Computed properties of Sn2CGe (Pm)

This crystal was built from Si2CGe (Pm; itself made from Si by substitution) by replacing Si by Sn.

VASP relaxed the cell in PBEsol, with PBE PAW potentials (C, Ge_d, Sn_d), a 520 eV cutoff, Gaussian smearing of 0.1 eV. A copy was also relaxed with the machine-learned potential PET-OMat-S.

Computing times, on virtual CPUs of a shared server
Method | k-points | One run
PBEsol (VASP) | 6×9×5 | 3.1 min on 4 CPUs
PET-OMat-S | n/a | under 1 s on 1 CPU
One run is the wall time to compute the 8-atom cell from scratch, at fixed geometry with those k-points, plus any analysis of its bands, orbitals and charges, which differs between methods.

An atom moved by 1.3 Å as the cell relaxed, so its bonds may not be those that it was built with. The cell's proportions changed by 96% as it relaxed. A machine-learned potential finds that this structure, once disturbed, distorts and gains at least 180 meV per atom. The density of states is a broadened average over interpolated bands, and can be 20% or more from the value at the Fermi level itself. In a related crystal, the density of states at E_F still moved on a denser k-mesh. The formation energy's elemental references include diamond-cubic C.

data_Sn2CGe
_symmetry_space_group_name_H-M 'Pm'
_symmetry_Int_Tables_number 6
_cell_length_a 6.337
_cell_length_b 2.786
_cell_length_c 8.838
_cell_angle_alpha 90
_cell_angle_beta 99.49
_cell_angle_gamma 90
loop_
_atom_site_label
_atom_site_fract_x
_atom_site_fract_y
_atom_site_fract_z
C1 0.8164 0 0.5045
C2 0.7219 0.5 0.5362
Sn1 0.8948 0 0.2563
Sn2 0.9964 0 0.9199
Sn3 0.3656 0.5 0.3728
Sn4 0.4684 0.5 0.046
Ge1 0.5969 0.5 0.7367
Ge2 0.1396 0 0.6276

At 0 K, local-orbital rev-vdW-DF2 in the program CP2K finds a vibration that is very soft or unstable. In PBEsol it is unstable against its elements.

Formation energy (eV/atom): PBEsol gives 0.449, PET-OMat-S gives 0.490
Volume per atom (Å³): PBEsol gives 19.24, PET-OMat-S gives 20.22
Density of states at E_F (states/eV per atom): PBEsol gives 0.38
Highest phonon at Γ (cm⁻¹): PET-OMat-S gives 776

It has no band gap in PBEsol, and the states at the Fermi level are mainly Sn p and Ge p.